Crystal record: Zn2ZrN2 (P-3m1)

Zn2ZrN2 was modelled from Mg2ZrN2 (P-3m1) by replacing Mg by Zn.

r2SCAN: meta-GGA DFT (our DFT code), gave the structure
HSE06: hybrid DFT (our DFT code), relaxed for itself
PBEsol: plane-wave DFT (our DFT code), relaxed for itself
PET-OMAD-S: machine-learned potential, relaxed for itself

Computing times, on virtual CPUs of a shared AMD EPYC server
Method | k-points | One run
r2SCAN (our DFT code) | 13×13×5 | 33 s on 1 CPU
r2SCAN (VASP) | 13×13×5 | not given
PBEsol (our DFT code) | 13×13×5 | 22 s on 1 CPU
r2SCAN+SOC (our DFT code) | 13×13×5 | 47 s on 1 CPU
HSE06 (our DFT code) | 12×12×5 | 36 s on 4 CPUs
HISS (our DFT code) | 12×12×5 | 36 s on 4 CPUs
PET-OMAD-S | n/a | under 1 s on 1 CPU
One run is the wall time to compute the 5-atom cell from scratch, at fixed geometry with those k-points, plus any analysis of its bands, orbitals and charges, which differs between methods.

A machine-learned potential finds that this structure, once disturbed, distorts and gains at least 78 meV per atom.

The crystal is trigonal (P-3m1). Its primitive cell in JSON:
{"lattice_angstrom": [[3.1985, 0.0, 0.0], [-1.5993, 2.77, 0.0], [0.0, 0.0, 7.1241]], "species": ["N", "N", "Zn", "Zn", "Zr"], "fractional": [[0.3333, 0.6667, 0.8301], [0.6667, 0.3333, 0.1699], [0.3333, 0.6667, 0.3572], [0.6667, 0.3333, 0.6428], [0.0, 0.0, 0.0]]}

Zr has 6 N at 2.21 Å; Zn has 3 N at 2.28 Å.

Property | r2SCAN | HSE06 | PBEsol | PET-OMAD-S
Formation energy (eV/atom) | −0.689 | −0.621 | −0.634 | −0.660
Volume per atom (Å³) | 12.62 | 12.72 | 12.34 | 12.29
Highest TO phonon at Γ (cm⁻¹) | 559 | 584 | 512 | 543

It has no band gap in r2SCAN. It has none in HSE06 or HISS either. Local-orbital LDA in the program SIESTA disagrees on the formation energy, giving −0.976 eV/atom.

At 0 K, r2SCAN finds no imaginary vibration at the zone centre, though PBEsol finds it unstable against strain.